Relaxed structures: CaY2Te3

In CaY2Te3, every Y atom was replaced by Sc or La. Each began in the structure of CaY2Te3, and the atoms and the lattice relaxed within its symmetry.

CaY2Te3 (P-3m1), relaxed in LDA (VASP):
{"group": "P-3m1", "cell": {"a": 4.313, "c": 10.51}, "sites": [["Ca", "1a", 0, 0, 0], ["Te", "1b", 0, 0, 0.5], ["Te", "2d", "1/3", "2/3", 0.828], ["Y", "2d", "1/3", "2/3", 0.3443]]}

CaY2Te3 (P-3m1), relaxed in rMS-RPBEl (VASP):
{"group": "P-3m1", "cell": {"a": 4.441, "c": 10.8}, "sites": [["Ca", "1a", 0, 0, 0], ["Te", "1b", 0, 0, 0.5], ["Te", "2d", "1/3", "2/3", 0.8236], ["Y", "2d", "1/3", "2/3", 0.3502]]}

CaY2Te3 (P-3m1), relaxed in r2SCAN+rVV10 (our DFT code):
{"group": "P-3m1", "cell": {"a": 4.393, "c": 10.696}, "sites": [["Ca", "1a", 0, 0, 0], ["Te", "1b", 0, 0, 0.5], ["Te", "2d", "1/3", "2/3", 0.8273], ["Y", "2d", "1/3", "2/3", 0.3462]]}

CaY2Te3 (P-3m1), relaxed in vdW-DF-C09 (SIESTA):
{"group": "P-3m1", "cell": {"a": 4.356, "c": 10.59}, "sites": [["Ca", "1a", 0, 0, 0], ["Te", "1b", 0, 0, 0.5], ["Te", "2d", "1/3", "2/3", 0.8272], ["Y", "2d", "1/3", "2/3", 0.3457]]}

CaSc2Te3 (P-3m1), relaxed in PBEsol (our DFT code):
{"group": "P-3m1", "cell": {"a": 4.216, "c": 10.278}, "sites": [["Ca", "1a", 0, 0, 0], ["Sc", "2d", "1/3", "2/3", 0.3514], ["Te", "1b", 0, 0, 0.5], ["Te", "2d", "1/3", "2/3", 0.8144]]}

CaSc2Te3 (P-3m1), relaxed in LDA (VASP):
{"group": "P-3m1", "cell": {"a": 4.175, "c": 10.183}, "sites": [["Ca", "1a", 0, 0, 0], ["Sc", "2d", "1/3", "2/3", 0.3507], ["Te", "1b", 0, 0, 0.5], ["Te", "2d", "1/3", "2/3", 0.8151]]}

CaSc2Te3 (P-3m1), relaxed in r2SCAN+rVV10 (our DFT code):
{"group": "P-3m1", "cell": {"a": 4.256, "c": 10.372}, "sites": [["Ca", "1a", 0, 0, 0], ["Sc", "2d", "1/3", "2/3", 0.3516], ["Te", "1b", 0, 0, 0.5], ["Te", "2d", "1/3", "2/3", 0.8153]]}

CaSc2Te3 (P-3m1), relaxed in HSE06 (our DFT code):
{"group": "P-3m1", "cell": {"a": 4.26, "c": 10.383}, "sites": [["Ca", "1a", 0, 0, 0], ["Sc", "2d", "1/3", "2/3", 0.354], ["Te", "1b", 0, 0, 0.5], ["Te", "2d", "1/3", "2/3", 0.8134]]}

CaSc2Te3 (P-3m1), relaxed in vdW-DF-C09 (SIESTA):
{"group": "P-3m1", "cell": {"a": 4.228, "c": 10.293}, "sites": [["Ca", "1a", 0, 0, 0], ["Sc", "2d", "1/3", "2/3", 0.3532], ["Te", "1b", 0, 0, 0.5], ["Te", "2d", "1/3", "2/3", 0.8148]]}

CaLa2Te3 (P-3m1), relaxed in LDA (VASP):
{"group": "P-3m1", "cell": {"a": 4.442, "c": 11.007}, "sites": [["Ca", "1a", 0, 0, 0], ["La", "2d", "1/3", "2/3", 0.3361], ["Te", "1b", 0, 0, 0.5], ["Te", "2d", "1/3", "2/3", 0.8413]]}

CaLa2Te3 (P-3m1), relaxed in rMS-RPBEl (VASP):
{"group": "P-3m1", "cell": {"a": 4.568, "c": 11.277}, "sites": [["Ca", "1a", 0, 0, 0], ["La", "2d", "1/3", "2/3", 0.3433], ["Te", "1b", 0, 0, 0.5], ["Te", "2d", "1/3", "2/3", 0.8358]]}

CaLa2Te3 (P-3m1), relaxed in r2SCAN+rVV10 (our DFT code):
{"group": "P-3m1", "cell": {"a": 4.531, "c": 11.196}, "sites": [["Ca", "1a", 0, 0, 0], ["La", "2d", "1/3", "2/3", 0.3385], ["Te", "1b", 0, 0, 0.5], ["Te", "2d", "1/3", "2/3", 0.8404]]}

CaLa2Te3 (P-3m1), relaxed in HSE06 (our DFT code):
{"group": "P-3m1", "cell": {"a": 4.548, "c": 11.172}, "sites": [["Ca", "1a", 0, 0, 0], ["La", "2d", "1/3", "2/3", 0.3424], ["Te", "1b", 0, 0, 0.5], ["Te", "2d", "1/3", "2/3", 0.8386]]}

CaLa2Te3 (P-3m1), relaxed in vdW-DF-C09 (SIESTA):
{"group": "P-3m1", "cell": {"a": 4.489, "c": 11.112}, "sites": [["Ca", "1a", 0, 0, 0], ["La", "2d", "1/3", "2/3", 0.3377], ["Te", "1b", 0, 0, 0.5], ["Te", "2d", "1/3", "2/3", 0.8417]]}

CaSc2Te3 (P-3m1), held on the lattice of CaY2Te3, relaxed in r2SCAN (our DFT code):
{"group": "P-3m1", "cell": {"a": 4.416, "c": 10.744}, "sites": [["Ca", "1a", 0, 0, 0], ["Sc", "2d", "1/3", "2/3", 0.3553], ["Te", "1b", 0, 0, 0.5], ["Te", "2d", "1/3", "2/3", 0.813]]}

CaSc2Te3 (P-3m1), held on the lattice of CaY2Te3, relaxed in PBEsol (our DFT code):
{"group": "P-3m1", "cell": {"a": 4.35, "c": 10.602}, "sites": [["Ca", "1a", 0, 0, 0], ["Sc", "2d", "1/3", "2/3", 0.3548], ["Te", "1b", 0, 0, 0.5], ["Te", "2d", "1/3", "2/3", 0.8116]]}

CaSc2Te3 (P-3m1), held on the lattice of CaY2Te3, relaxed in LDA (VASP):
{"group": "P-3m1", "cell": {"a": 4.313, "c": 10.51}, "sites": [["Ca", "1a", 0, 0, 0], ["Sc", "2d", "1/3", "2/3", 0.3541], ["Te", "1b", 0, 0, 0.5], ["Te", "2d", "1/3", "2/3", 0.8123]]}

CaSc2Te3 (P-3m1), held on the lattice of CaY2Te3, relaxed in r2SCAN+rVV10 (our DFT code):
{"group": "P-3m1", "cell": {"a": 4.393, "c": 10.696}, "sites": [["Ca", "1a", 0, 0, 0], ["Sc", "2d", "1/3", "2/3", 0.3548], ["Te", "1b", 0, 0, 0.5], ["Te", "2d", "1/3", "2/3", 0.8131]]}

CaSc2Te3 (P-3m1), held on the lattice of CaY2Te3, relaxed in HSE06 (our DFT code):
{"group": "P-3m1", "cell": {"a": 4.398, "c": 10.734}, "sites": [["Ca", "1a", 0, 0, 0], ["Sc", "2d", "1/3", "2/3", 0.3581], ["Te", "1b", 0, 0, 0.5], ["Te", "2d", "1/3", "2/3", 0.8108]]}

CaSc2Te3 (P-3m1), held on the lattice of CaY2Te3, relaxed in vdW-DF-C09 (SIESTA):
{"group": "P-3m1", "cell": {"a": 4.356, "c": 10.589}, "sites": [["Ca", "1a", 0, 0, 0], ["Sc", "2d", "1/3", "2/3", 0.3566], ["Te", "1b", 0, 0, 0.5], ["Te", "2d", "1/3", "2/3", 0.8118]]}
